Relaxed structures: InGaZnO4

In InGaZnO4, every Zn atom was replaced by Mg or Cd. Each began in the structure of InGaZnO4, and the atoms and the lattice relaxed within its symmetry.

InGaZnO4 (Imma), relaxed in r2SCAN (our DFT code):
{"group": "Imma", "cell": {"a": 6.029, "b": 6.185, "c": 8.64}, "sites": [["Ga", "4c", 0.25, 0.25, 0.25], ["In", "4a", 0, 0, 0], ["O", "8h", 0, 0.0279, 0.2495], ["O", "8i", 0.2436, 0.25, 0.0198], ["Zn", "4e", 0, 0.25, 0.6226]]}

InGaZnO4 (Imma), relaxed in optB88-vdW+U (VASP):
{"group": "Imma", "cell": {"a": 6.057, "b": 6.189, "c": 8.655}, "sites": [["Ga", "4c", 0.25, 0.25, 0.25], ["In", "4b", 0, 0, 0.5], ["O", "8h", 0, 0.0238, 0.2487], ["O", "8i", 0.2475, 0.25, 0.4828], ["Zn", "4e", 0, 0.25, 0.8789]]}

InGaZnO4 (Imma), relaxed in r2SCAN+D4 (our DFT code):
{"group": "Imma", "cell": {"a": 6.012, "b": 6.168, "c": 8.619}, "sites": [["Ga", "4c", 0.25, 0.25, 0.25], ["In", "4a", 0, 0, 0], ["O", "8h", 0, 0.0276, 0.2496], ["O", "8i", 0.244, 0.25, 0.0198], ["Zn", "4e", 0, 0.25, 0.6229]]}

InGaZnO4 (Imma), relaxed in LDA (CP2K):
{"group": "Imma", "cell": {"a": 6.002, "b": 6.144, "c": 8.6}, "sites": [["Ga", "4c", 0.25, 0.25, 0.25], ["In", "4a", 0, 0, 0], ["O", "8h", 0, 0.0271, 0.2499], ["O", "8i", 0.2451, 0.25, 0.0193], ["Zn", "4e", 0, 0.25, 0.6234]]}

InGaMgO4 (Imma), relaxed in r2SCAN (our DFT code):
{"group": "Imma", "cell": {"a": 6.042, "b": 6.195, "c": 8.657}, "sites": [["Ga", "4c", 0.25, 0.25, 0.25], ["In", "4a", 0, 0, 0], ["Mg", "4e", 0, 0.25, 0.6211], ["O", "8h", 0, 0.027, 0.2495], ["O", "8i", 0.2436, 0.25, 0.0201]]}

InGaMgO4 (Imma), relaxed in optB88-vdW+U (VASP):
{"group": "Imma", "cell": {"a": 6.102, "b": 6.239, "c": 8.731}, "sites": [["Ga", "4c", 0.25, 0.25, 0.25], ["In", "4a", 0, 0, 0], ["Mg", "4e", 0, 0.25, 0.6212], ["O", "8h", 0, 0.0256, 0.25], ["O", "8i", 0.2446, 0.25, 0.0193]]}

InGaMgO4 (Imma), relaxed in r2SCAN+D4 (our DFT code):
{"group": "Imma", "cell": {"a": 6.026, "b": 6.177, "c": 8.636}, "sites": [["Ga", "4c", 0.25, 0.25, 0.25], ["In", "4a", 0, 0, 0], ["Mg", "4e", 0, 0.25, 0.6213], ["O", "8h", 0, 0.0267, 0.2497], ["O", "8i", 0.244, 0.25, 0.02]]}

InGaMgO4 (Imma), relaxed in LDA (CP2K):
{"group": "Imma", "cell": {"a": 6.029, "b": 6.172, "c": 8.649}, "sites": [["Ga", "4c", 0.25, 0.25, 0.25], ["In", "4a", 0, 0, 0], ["Mg", "4e", 0, 0.25, 0.6212], ["O", "8h", 0, 0.0278, 0.2492], ["O", "8i", 0.2434, 0.25, 0.0207]]}

InGaCdO4 (Imma), relaxed in r2SCAN (our DFT code):
{"group": "Imma", "cell": {"a": 6.165, "b": 6.413, "c": 8.925}, "sites": [["Cd", "4e", 0, 0.25, 0.6284], ["Ga", "4c", 0.25, 0.25, 0.25], ["In", "4a", 0, 0, 0], ["O", "8h", 0, 0.0413, 0.243], ["O", "8i", 0.2309, 0.25, 0.027]]}

InGaCdO4 (Imma), relaxed in PBEsol (our DFT code):
{"group": "Imma", "cell": {"a": 6.171, "b": 6.405, "c": 8.922}, "sites": [["Cd", "4e", 0, 0.25, 0.6284], ["Ga", "4c", 0.25, 0.25, 0.25], ["In", "4a", 0, 0, 0], ["O", "8h", 0, 0.0407, 0.2433], ["O", "8i", 0.2316, 0.25, 0.0264]]}

InGaCdO4 (Imma), relaxed in r2SCAN+D4 (our DFT code):
{"group": "Imma", "cell": {"a": 6.144, "b": 6.398, "c": 8.904}, "sites": [["Cd", "4e", 0, 0.25, 0.6289], ["Ga", "4c", 0.25, 0.25, 0.25], ["In", "4a", 0, 0, 0], ["O", "8h", 0, 0.0413, 0.243], ["O", "8i", 0.2313, 0.25, 0.0269]]}

InGaCdO4 (Imma), relaxed in LDA (CP2K):
{"group": "Imma", "cell": {"a": 6.13, "b": 6.382, "c": 8.886}, "sites": [["Cd", "4e", 0, 0.25, 0.6295], ["Ga", "4c", 0.25, 0.25, 0.25], ["In", "4a", 0, 0, 0], ["O", "8h", 0, 0.0415, 0.2431], ["O", "8i", 0.2316, 0.25, 0.0267]]}

InGaCdO4 (Imma), held on the lattice of InGaZnO4, relaxed in r2SCAN (our DFT code):
{"group": "Imma", "cell": {"a": 6.029, "b": 6.185, "c": 8.64}, "sites": [["Cd", "4e", 0, 0.25, 0.6305], ["Ga", "4c", 0.25, 0.25, 0.25], ["In", "4a", 0, 0, 0], ["O", "8h", 0, 0.0411, 0.2445], ["O", "8i", 0.2342, 0.25, 0.026]]}

InGaCdO4 (Imma), held on the lattice of InGaZnO4, relaxed in PBEsol (our DFT code):
{"group": "Imma", "cell": {"a": 6.038, "b": 6.181, "c": 8.645}, "sites": [["Cd", "4e", 0, 0.25, 0.6305], ["Ga", "4c", 0.25, 0.25, 0.25], ["In", "4a", 0, 0, 0], ["O", "8h", 0, 0.0405, 0.2447], ["O", "8i", 0.2349, 0.25, 0.0255]]}

InGaCdO4 (Imma), held on the lattice of InGaZnO4, relaxed in r2SCAN+D4 (our DFT code):
{"group": "Imma", "cell": {"a": 6.012, "b": 6.168, "c": 8.619}, "sites": [["Cd", "4e", 0, 0.25, 0.6309], ["Ga", "4c", 0.25, 0.25, 0.25], ["In", "4a", 0, 0, 0], ["O", "8h", 0, 0.041, 0.2445], ["O", "8i", 0.2346, 0.25, 0.0259]]}

InGaCdO4 (Imma), held on the lattice of InGaZnO4, relaxed in LDA (CP2K):
{"group": "Imma", "cell": {"a": 6.002, "b": 6.144, "c": 8.6}, "sites": [["Cd", "4e", 0, 0.25, 0.6314], ["Ga", "4c", 0.25, 0.25, 0.25], ["In", "4a", 0, 0, 0], ["O", "8h", 0, 0.0412, 0.2445], ["O", "8i", 0.2353, 0.25, 0.0257]]}
